Relaxed structures: B3P2N

In B3P2N, one P atom in 16 was replaced by C or O. All runs used one cell of 48 atoms, in which the atoms and the lattice relaxed.

C substituting for P in B3P2N (Cmc21), 1 in 16, relaxed in PBEsol:
48
Lattice="-4.4208 -2.558 -4.8797 -4.4226 -2.5585 4.8817 -4.4382 7.7032 0.0004" pbc="T T T"
B -4.598 -0.929 -2.614
B -8.843 1.555 -2.502
B -5.866 -3.087 -2.334
B -7.164 -0.692 -2.284
B -6.063 1.871 -2.287
B -7.117 4.188 -2.338
N -5.835 3.433 -1.851
P -2.952 -1.656 -1.819
N -5.833 -1.575 -1.841
P -4.425 0.842 -1.821
C -7.409 0.932 -1.815
P -8.82 3.417 -1.818
B -5.738 -1.598 -0.189
B -10.147 0.942 -0.188
B -1.319 0.957 -0.176
B -5.719 3.511 -0.173
B -7.608 0.952 -0.13
B -7.632 -4.17 0.103
B -8.906 -1.974 0.101
B -3.209 -1.614 0.103
B -4.458 0.586 0.103
B -8.893 3.149 0.096
B -3.217 3.513 0.073
B -4.476 5.692 0.116
N -8.928 1.644 0.535
N -8.947 -3.462 0.593
P -5.922 -3.383 0.618
P -7.377 -0.873 0.585
N -4.523 -0.903 0.595
P -10.381 -0.83 0.645
P -1.507 -0.824 0.625
P -11.791 1.677 0.621
P -5.947 1.734 0.59
P -2.945 1.693 0.645
P -7.361 4.231 0.629
N -4.496 4.206 0.612
B -9.03 1.58 2.225
B -4.586 -0.929 2.26
B -5.84 -3.126 2.543
B -7.133 -0.924 2.515
B -5.865 1.993 2.519
B -7.077 4.181 2.547
N -5.81 -1.63 3.028
P -7.391 0.912 3.037
N -5.758 3.467 3.043
P -2.949 -1.658 3.061
P -4.386 0.866 3.057
P -8.812 3.381 3.058

O substituting for P in B3P2N (Cmc21), 1 in 16, spin-polarized, relaxed in PBEsol:
48
Lattice="-4.4652 -2.5889 -4.843 -4.4883 -2.6097 4.8749 -4.422 7.7032 -0.006" pbc="T T T"
B -4.649 -0.94 -2.595
B -9.001 1.481 -2.472
B -5.612 2.127 -2.403
B -5.924 -3.138 -2.302
B -7.297 -0.884 -2.252
B -7.119 4.178 -2.319
P -2.989 -1.666 -1.803
N -5.906 -1.59 -1.812
P -4.382 0.834 -1.804
P -8.821 3.363 -1.794
N -5.783 3.525 -1.828
O -7.806 0.655 -1.704
B -5.802 -1.642 -0.161
B -10.253 0.878 -0.19
B -1.314 0.944 -0.164
B -5.733 3.512 -0.156
B -7.74 0.842 -0.119
B -7.726 -4.237 0.137
B -9.014 -2.059 0.131
B -3.256 -1.639 0.115
B -4.501 0.563 0.112
B -8.941 3.102 0.105
B -3.211 3.515 0.119
B -4.471 5.684 0.137
N -9 1.583 0.513
P -6.022 1.693 0.51
N -9.057 -3.547 0.623
P -5.998 -3.445 0.635
P -7.466 -0.968 0.615
N -4.577 -0.937 0.599
P -1.534 -0.845 0.626
P -11.883 1.604 0.637
P -2.972 1.675 0.649
P -7.406 4.205 0.627
P -10.46 -0.879 0.677
N -4.508 4.179 0.662
B -9.047 1.558 2.218
B -4.63 -0.992 2.259
B -7.156 -0.994 2.544
B -5.937 1.939 2.483
B -7.132 4.169 2.539
B -5.913 -3.193 2.56
N -5.844 -1.697 3.037
P -4.475 0.783 3.048
N -5.827 3.434 3.007
P -2.975 -1.676 3.061
P -7.441 0.86 3.055
P -8.846 3.352 3.062
